Cubic Zr3Ru from first principles

Zr3Ru was built from Nb3Ru (Pm-3n) by replacing Nb by Zr.

r2SCAN: meta-GGA DFT (VASP), gave the structure
HSE06: hybrid DFT (our DFT code), at the r2SCAN geometry
PBEsol: plane-wave DFT (VASP), relaxed for itself
PET-MAD-S 1.6: machine-learned potential, relaxed for itself

Computing times, on virtual CPUs of a shared AMD EPYC server
Method | k-points | One run
r2SCAN (VASP) | 7×7×7 | not given
PBEsol (VASP) | 7×7×7 | not given
TASK (VASP) | 7×7×7 | not given
MS2 (VASP) | 7×7×7 | not given
HSE06 (our DFT code) | 6×6×6 | 37 s on 6 CPUs
PET-MAD-S 1.6 | n/a | under 1 s on 1 CPU
PBEsol+DMFT (w2dynamics) | 10×10×10 | not given
One run is the wall time to compute the 8-atom cell from scratch, at fixed geometry with those k-points, plus any analysis of its bands, orbitals and charges, which differs between methods. DMFT's k-points and times are for primitive cells, which can have fewer atoms, and one run covers its bands and all the iterations of its loop.

A machine-learned potential finds that this structure, once disturbed, distorts and gains at least 43 meV per atom. Optical values are for the mean permittivity over polarisations, from direct transitions, broadened by 0.1 eV or more, and lack excitons, local fields and phonons. They have a k-mesh of their own (14×14×14), which can leave them a few per cent off. Free electrons have Gaussian fillings of 0.2 eV here, and an assumed damping of 0.1 eV. In tests on known metals, the reflectance of orange or red light was typically 5 points off, but up to 30 in coloured ones such as copper and gold. In tests on known crystals, the index and extinction at 193 nm were typically 0.1 off, and at times 0.6. HSE06 tends to make a metal's bands too wide and its moments too large, so a GGA is often nearer to measurement. The density of states is a broadened average over interpolated bands, and can be 20% or more from the value at the Fermi level itself.

The crystal is cubic (Pm-3n). Its primitive cell in extended XYZ format, in Å:
8
Lattice="5.4131 0 0 0 5.4131 0 0 0 5.4131" pbc="T T T"
Zr 1.353 0 2.707
Zr 4.06 0 2.707
Zr 2.707 4.06 0
Zr 2.707 1.353 0
Zr 0 2.707 4.06
Zr 0 2.707 1.353
Ru 0 0 0
Ru 2.707 2.707 2.707

Property | r2SCAN | HSE06 | PBEsol | PET-MAD-S 1.6
Formation energy (eV/atom) | −0.151 | n/a | −0.155 | −0.181
Volume per atom (Å³) | 19.83 | n/a | 19.17 | 19.91
Reflectance at 589 nm (%) | 65.9 | n/a | 67.5 | n/a
Refractive index at 589 nm | 3.77 | n/a | 3.74 | n/a
Extinction coefficient at 193 nm | 2.35 | n/a | 2.51 | n/a
Density of states at E_F (states/eV per atom) | 1.34 | 0.99 | 1.45 | n/a

It has no band gap in r2SCAN, and the states at the Fermi level are mainly Zr d and Ru d. It has none in HSE06 either. Dynamical mean-field theory (PBEsol+DMFT in w2dynamics; U = 4.7 eV and J = 0.62 eV on Ru d) describes the paramagnet at 600 K. Such results depend on U and J. The paramagnet is a Fermi liquid. It has a mass enhancement of 1.0 and no large unscreened d moment.

At 0 K, PBEsol finds it unstable against strain.